Crystal record: SnMoTe4 (P-6m2)

This crystal was derived from SnMoSe4 (P-6m2; itself made from MoS2 by substitution) by replacing Se by Te.

Structure relaxed by rVV10 in our DFT code. Relaxed separately: LDA (VASP).

Computing times, on virtual CPUs of a shared Intel Xeon (Granite Rapids) server
Method | k-points | One run
rVV10 (our DFT code) | 10×10×3 | 62 s on 1 CPU
LDA (VASP) | 10×10×3 | not given
r2SCAN (VASP) | 10×10×3 | not given
HSE06 (our DFT code) | 6×6×2 | 2.3 min on 2 CPUs
One run is the wall time to compute the 6-atom cell from scratch, at fixed geometry with those k-points, plus any analysis of its bands, orbitals and charges, which differs between methods.

A machine-learned potential finds that this structure, once disturbed, distorts and gains at least 56 meV per atom. The density of states is a broadened average over interpolated bands, and can be 20% or more from the value at the Fermi level itself. The geometry comes from the rVV10 functional, which tends to make lattice constants too large, by up to about 3%.

{"space_group": "P-6m2 (No. 187)", "abc_angstrom": [3.677, 3.677, 15.131], "angles": [90, 90, 120], "sites": [["Te", "2i", 0.6667, 0.3333, 0.3462], ["Te", "2h", 0.3333, 0.6667, 0.1186], ["Mo", "1e", 0.6667, 0.3333, 0], ["Sn", "1d", 0.3333, 0.6667, 0.5]]}

Property | rVV10 | LDA
Formation energy (eV/atom) | −0.017 | n/a
Volume per atom (Å³) | 29.53 | 26.09
Density of states at E_F (states/eV per atom) | 0.40 | 0.38

It has no band gap in rVV10, and the states at the Fermi level are mainly Te p.